Relaxed structures: Mo3Pt2

In Mo3Pt2, every Mo atom was replaced by Fe, Nb or W. Each began in the structure of Mo3Pt2, and the atoms and the lattice relaxed within its symmetry.

Nb3Pt2 (P63/mmc), held on the lattice of Mo3Pt2, relaxed in PBEsol:
{"group": "P6_3/mmc", "cell": {"a": 3.863, "c": 13.711}, "sites": [["Nb", "2b", 0, 0, 0.25], ["Nb", "4f", "1/3", "2/3", 0.5573], ["Pt", "4f", "1/3", "2/3", 0.1521]]}
